Relaxed structures: Tl2LiInCl6

Hydrostatic pressure was applied to Tl2LiInCl6. The atoms and the lattice relaxed at each pressure.

Tl2LiInCl6 (P-3m1), relaxed in PBE (VASP):
{"group": "P-3m1", "cell": {"a": 7.227, "c": 6.371}, "sites": [["Cl", "6i", 0.162, 0.3241, 0.7401], ["In", "1b", 0, 0, 0.5], ["Li", "1a", 0, 0, 0], ["Tl", "2d", "1/3", "2/3", 0.339]]}

Tl2LiInCl6 (P-3m1), at 2 GPa, relaxed in PBE (VASP):
{"group": "P-3m1", "cell": {"a": 6.929, "c": 6.059}, "sites": [["Cl", "6i", 0.1682, 0.3364, 0.7488], ["In", "1b", 0, 0, 0.5], ["Li", "1a", 0, 0, 0], ["Tl", "2d", "1/3", "2/3", 0.2757]]}

Tl2LiInCl6 (P-3m1), at 4 GPa, relaxed in PBE (VASP):
{"group": "P-3m1", "cell": {"a": 6.789, "c": 5.902}, "sites": [["Cl", "6i", 0.1709, 0.3419, 0.7525], ["In", "1b", 0, 0, 0.5], ["Li", "1a", 0, 0, 0], ["Tl", "2d", "1/3", "2/3", 0.2629]]}

Tl2LiInCl6 (P-3m1), at 6 GPa, relaxed in PBE (VASP):
{"group": "P-3m1", "cell": {"a": 6.688, "c": 5.787}, "sites": [["Cl", "6i", 0.1728, 0.3456, 0.7551], ["In", "1b", 0, 0, 0.5], ["Li", "1a", 0, 0, 0], ["Tl", "2d", "1/3", "2/3", 0.2605]]}
